Relaxed structures: MnCo3Pd

Biaxial strain was applied to MnCo3Pd in the (010) plane. Positive strain is tensile. Indices refer to the conventional cell of the ordered crystal (Imm2). The atoms and the rest of the lattice relaxed, so that the only stress is the imposed one.

MnCo3Pd (Imm2), -1.2% biaxial strain in the (010) plane, spin-polarized, relaxed in PBEsol (doubtful):
{"group": "Imm2", "cell": {"a": 2.497, "b": 3.514, "c": 12.669}, "sites": [["Co", "2a", 0, 0, 0.2022], ["Co", "2a", 0, 0, 0.3883], ["Co", "2a", 0, 0, 0.6118], ["Mn", "2a", 0, 0, 0.7979], ["Pd", "2a", 0, 0, 0.9997]]}

MnCo3Pd (Imm2), -2.4% biaxial strain in the (010) plane, spin-polarized, relaxed in PBEsol (doubtful):
{"group": "Imm2", "cell": {"a": 2.466, "b": 3.563, "c": 12.515}, "sites": [["Co", "2a", 0, 0, 0.2026], ["Co", "2a", 0, 0, 0.3892], ["Co", "2a", 0, 0, 0.611], ["Mn", "2a", 0, 0, 0.7975], ["Pd", "2a", 0, 0, 0.9997]]}

MnCo3Pd (Imm2), -3.6% biaxial strain in the (010) plane, spin-polarized, relaxed in PBEsol (doubtful):
{"group": "Imm2", "cell": {"a": 2.436, "b": 3.612, "c": 12.361}, "sites": [["Co", "2a", 0, 0, 0.2029], ["Co", "2a", 0, 0, 0.3902], ["Co", "2a", 0, 0, 0.6101], ["Mn", "2a", 0, 0, 0.7971], ["Pd", "2a", 0, 0, 0.9997]]}

MnCo3Pd (Imm2), -3.6% biaxial strain in the (010) plane, other dimensions held, spin-polarized, relaxed in PBEsol (doubtful):
{"group": "Imm2", "cell": {"a": 2.436, "b": 3.465, "c": 12.361}, "sites": [["Co", "2a", 0, 0, 0.2027], ["Co", "2a", 0, 0, 0.3889], ["Co", "2a", 0, 0, 0.6109], ["Mn", "2a", 0, 0, 0.7975], ["Pd", "2a", 0, 0, 0]]}
